Tetragonal MgV2Rh3 from first principles

This crystal was modelled from MgTi2Rh3 (P4/mmm) by replacing Ti by V.

Method
The geometry is from r2SCAN (our DFT code, 500 eV cutoff) under symmetry constraints. Single-point runs followed with the hybrid HSE06 (our DFT code).

Computing times, on virtual CPUs of a shared Intel Xeon server
Method | k-points | One run
r2SCAN (our DFT code) | 11×11×4 | 1.8 min on 2 CPUs
r2SCAN+SOC (VASP) | 11×11×4 | not given
OFR2 (VASP) | 11×11×4 | not given
rSCAN (VASP) | 11×11×4 | not given
HSE06 (our DFT code) | 9×9×3 | 3.1 min on 4 CPUs
One run is the wall time to compute the 6-atom cell from scratch, at fixed geometry with those k-points, plus any analysis of its bands, orbitals and charges, which differs between methods.

The cell's proportions changed by 24% as it relaxed. r2SCAN tends to overstate a metal's moments. The plasma energy is the unscreened one, from the bands' slopes on the Fermi surface, which was sampled on a fine grid of its own, and not on the k-mesh. It is not the plasmon's energy, which is shifted by transitions between bands. Among metals that have been measured, Drude fits to optical data mostly come within 10% of such values for simple and noble metals. They are up to about 40% lower for transition metals and their compounds, and lower still for strongly correlated ones. The mean over directions is a root mean square. HSE06 tends to make a metal's bands too wide and its moments too large, so a GGA is often nearer to measurement. Bulk MgV2Rh3 was computed with parallel spins. At its relaxed geometry under PBEsol, one antiparallel start ends within 15 meV per magnetic atom, so the true order is left open. That test may not hold for r2SCAN, which finds much larger moments.

Properties
Property | r2SCAN | HSE06
Formation energy (eV/atom) | −0.458 | n/a
Spin moment per atom (μB) | 0.35 | 0.47
Volume per atom (Å³) | 14.07 | n/a
Drude plasma energy (mean over directions), in eV | 4.84 | n/a

It has no band gap in r2SCAN, and the states at the Fermi level are mainly V d and Rh d. It has none in HSE06 either. All-electron WC in the program FLEUR disagrees on the spin moment per atom, giving 0.00 μB. PBEsol in our DFT code disagrees on the spin moment per atom, giving 0.04 μB.

Stability
At 0 K, PBEsol in our DFT code finds no imaginary vibration at the zone centre.

Structure
The crystal is tetragonal (P4/mmm). Its primitive cell in extended XYZ format, in Å:
6
Lattice="2.855 0 0 0 2.855 0 0 0 10.3555" pbc="T T T"
Mg 0 0 0
V 0 0 3.432
V 0 0 6.924
Rh 1.428 1.428 5.178
Rh 1.428 1.428 1.866
Rh 1.428 1.428 8.489